Relaxed structures: Hf3ZrN4

A uniaxial stress strained Hf3ZrN4 along [010]. Positive strain is tensile. Indices refer to the conventional cell of the ordered crystal (C2/m). On the cubic axes of the simpler crystal in which Zr and Hf aren't told apart, [010] is of the type <110>. The atoms and the rest of the lattice relaxed, so that the only stress is the imposed one.

Hf3ZrN4 (C2/m), -3% uniaxial strain along [010], relaxed in r2SCAN (VASP):
{"group": "C2/m", "cell": {"a": 10.752, "b": 3.105, "c": 5.597, "beta": 100.62}, "sites": [["Hf", "2a", 0, 0, 0], ["Hf", "4i", 0.2466, 0, 0.746], ["N", "4i", 0.1276, 0.5, 0.8847], ["N", "4i", 0.1295, 0, 0.3674], ["Zr", "2d", 0, 0.5, 0.5]]}

Hf3ZrN4 (C2/m), -3% uniaxial strain along [010], relaxed in PBEsol (VASP):
{"group": "C2/m", "cell": {"a": 10.706, "b": 3.09, "c": 5.56, "beta": 100.64}, "sites": [["Hf", "2a", 0, 0, 0], ["Hf", "4i", 0.2477, 0, 0.7475], ["N", "4i", 0.1269, 0.5, 0.8822], ["N", "4i", 0.1285, 0, 0.3696], ["Zr", "2d", 0, 0.5, 0.5]]}

Hf3ZrN4 (C2/m), -1.5% uniaxial strain along [010], relaxed in r2SCAN (VASP):
{"group": "C2/m", "cell": {"a": 10.688, "b": 3.153, "c": 5.577, "beta": 100.34}, "sites": [["Hf", "2a", 0, 0, 0], ["Hf", "4i", 0.2469, 0, 0.7463], ["N", "4i", 0.1275, 0.5, 0.8844], ["N", "4i", 0.1294, 0, 0.3677], ["Zr", "2d", 0, 0.5, 0.5]]}

Hf3ZrN4 (C2/m), -1.5% uniaxial strain along [010], relaxed in PBEsol (VASP):
{"group": "C2/m", "cell": {"a": 10.638, "b": 3.138, "c": 5.539, "beta": 100.31}, "sites": [["Hf", "2a", 0, 0, 0], ["Hf", "4i", 0.248, 0, 0.7476], ["N", "4i", 0.1268, 0.5, 0.882], ["N", "4i", 0.1285, 0, 0.3698], ["Zr", "2d", 0, 0.5, 0.5]]}

Hf3ZrN4 (C2/m), +1.5% uniaxial strain along [010], relaxed in r2SCAN (VASP):
{"group": "C2/m", "cell": {"a": 10.57, "b": 3.249, "c": 5.536, "beta": 99.84}, "sites": [["Hf", "2a", 0, 0, 0], ["Hf", "4i", 0.2477, 0, 0.7471], ["N", "4i", 0.1273, 0.5, 0.8836], ["N", "4i", 0.1294, 0, 0.3687], ["Zr", "2d", 0, 0.5, 0.5]]}

Hf3ZrN4 (C2/m), +1.5% uniaxial strain along [010], relaxed in PBEsol (VASP):
{"group": "C2/m", "cell": {"a": 10.511, "b": 3.234, "c": 5.501, "beta": 99.75}, "sites": [["Hf", "2a", 0, 0, 0], ["Hf", "4i", 0.2484, 0, 0.748], ["N", "4i", 0.1267, 0.5, 0.8816], ["N", "4i", 0.1285, 0, 0.3703], ["Zr", "2d", 0, 0.5, 0.5]]}

Hf3ZrN4 (C2/m), +3% uniaxial strain along [010], relaxed in r2SCAN (VASP):
{"group": "C2/m", "cell": {"a": 10.512, "b": 3.297, "c": 5.517, "beta": 99.62}, "sites": [["Hf", "2a", 0, 0, 0], ["Hf", "4i", 0.248, 0, 0.7474], ["N", "4i", 0.1272, 0.5, 0.8833], ["N", "4i", 0.1294, 0, 0.3691], ["Zr", "2d", 0, 0.5, 0.5]]}

Hf3ZrN4 (C2/m), +3% uniaxial strain along [010], relaxed in PBEsol (VASP):
{"group": "C2/m", "cell": {"a": 10.449, "b": 3.282, "c": 5.484, "beta": 99.52}, "sites": [["Hf", "2a", 0, 0, 0], ["Hf", "4i", 0.2486, 0, 0.7481], ["N", "4i", 0.1267, 0.5, 0.8814], ["N", "4i", 0.1285, 0, 0.3704], ["Zr", "2d", 0, 0.5, 0.5]]}

Hf3ZrN4 (C2/m), +3% uniaxial strain along [010], other dimensions held, relaxed in r2SCAN (VASP):
{"group": "C2/m", "cell": {"a": 10.629, "b": 3.297, "c": 5.556, "beta": 100.07}, "sites": [["Hf", "2a", 0, 0, 0], ["Hf", "4i", 0.2479, 0, 0.7474], ["N", "4i", 0.1273, 0.5, 0.8836], ["N", "4i", 0.1297, 0, 0.3688], ["Zr", "2d", 0, 0.5, 0.5]]}

Hf3ZrN4 (C2/m), +3% uniaxial strain along [010], other dimensions held, relaxed in PBEsol (VASP):
{"group": "C2/m", "cell": {"a": 10.573, "b": 3.282, "c": 5.519, "beta": 100.01}, "sites": [["Hf", "2a", 0, 0, 0], ["Hf", "4i", 0.2485, 0, 0.7482], ["N", "4i", 0.1267, 0.5, 0.8816], ["N", "4i", 0.1287, 0, 0.3703], ["Zr", "2d", 0, 0.5, 0.5]]}
